BaCrNO5 (Cm)

The starting structure is that of BaBiNO5 (Cm), with Bi replaced by Cr.

Method
VASP relaxed the atoms and the lattice in PBE+U, with PBE PAW potentials (N, O, Cr_pv, Ba_sv_GW), a 520 eV cutoff, Gaussian smearing of 0.05 eV, U = 3.7 eV on Cr d and 4×4×4 k-points along the computed cell's own vectors. r2SCAN was run once at that geometry, with no U, from the same starting spins. Its potential for Cr has the 3p shell in the core. The spins are collinear and spin–orbit coupling is left out, so no moment has an orbital part. An atom's moment is the part within a sphere round it, so the atoms' moments needn't add up to the cell's. In a test, such moments on V to Ni lay typically 0.2 to 0.4 μB from measured ordered moments. In a test, a search of spin orders like the one below ended with antiparallel spins for three in four known antiferromagnets, and with parallel ones for seven in eight ferromagnets.

Computing times, on virtual CPUs of a shared server
Method | k-points | Work | Runs | Total CPU time
PBE+U (VASP) | 4×4×4 | 1 cell of 16 atoms, relaxed | 5 | 2 h
r2SCAN (VASP) | 4×4×4 | 1 cell of 16 atoms, fixed geometry | 1 | 72 min
A total includes any relaxation, mostly from another method's geometry, and further runs for band edges, spin states, other properties or references, whose cells and meshes can differ.

The PBE+U formation energy is against the pure elements, each relaxed by the same method but with no U on Cr. It includes the fitted corrections of Wang et al. (2021) that the Materials Project uses: −0.687 eV for each O and −1.999 eV for each Cr. In a test on known compounds, such values lay typically 0.05 eV per atom from measured enthalpies, and over 0.18 in one case of ten. It doesn't show whether the crystal is stable against other compounds.

Structure
The crystal is monoclinic, Cm (No. 8), with a = 5.609 Å, b = 15.826 Å, c = 5.971 Å, β = 92.9°. These and the sites are of the conventional cell, and the computed one has 16 atoms.

Element | Site | Position | Spin moment in PBE+U (μB) | Spin moment in r2SCAN (μB)
N | 2a | 0.9386, 0, 0.4896 | 0.00 | 0.01
N | 2a | 0.4770, 0, 0.9939 | 0.00 | 0.00
O | 4b | 0.2850, 0.2351, 0.7180 | −0.07 | −0.06
O | 4b | 0.3022, 0.2560, 0.2900 | −0.08 | −0.07
O | 2a | 0.0530, 0, 0.3103 | 0.00 | 0.00
O | 4b | 0.3823, 0.4304, 0.5773 | 0.01 | 0.01
O | 4b | 0.0724, 0.4302, 0.0482 | 0.00 | 0.00
O | 2a | 0.2747, 0, 0.8851 | 0.00 | 0.00
Cr | 4b | 0.0462, 0.2697, 0.5052 | 2.97 | 2.93
Ba | 4b | 0.0347, 0.1497, 0.0053 | 0.00 | 0.00

Results
Property | Method and value
Net spin moment of the 16-atom cell | PBE+U gives 6.00 μB, r2SCAN gives 6.00 μB
Formation energy | PBE+U gives −1.897 eV/atom
Volume | PBE+U gives 16.54 Å³ per atom

In PBE+U the state given has parallel spins, and a gap at the computed k-points. Its spins started with sizes of 4 μB on Cr. The crystal was first relaxed from a start with parallel spins, and one other pattern of signs was then tried at that geometry. The first state is the one given. The other had antiparallel spins that cancel, and lay 32 meV per atom of Cr above it. An order that wasn't tried may lie lower. The relaxation kept the symmetry of the atoms and their starting spins. Any distortions of under 0.02 Å were then averaged out.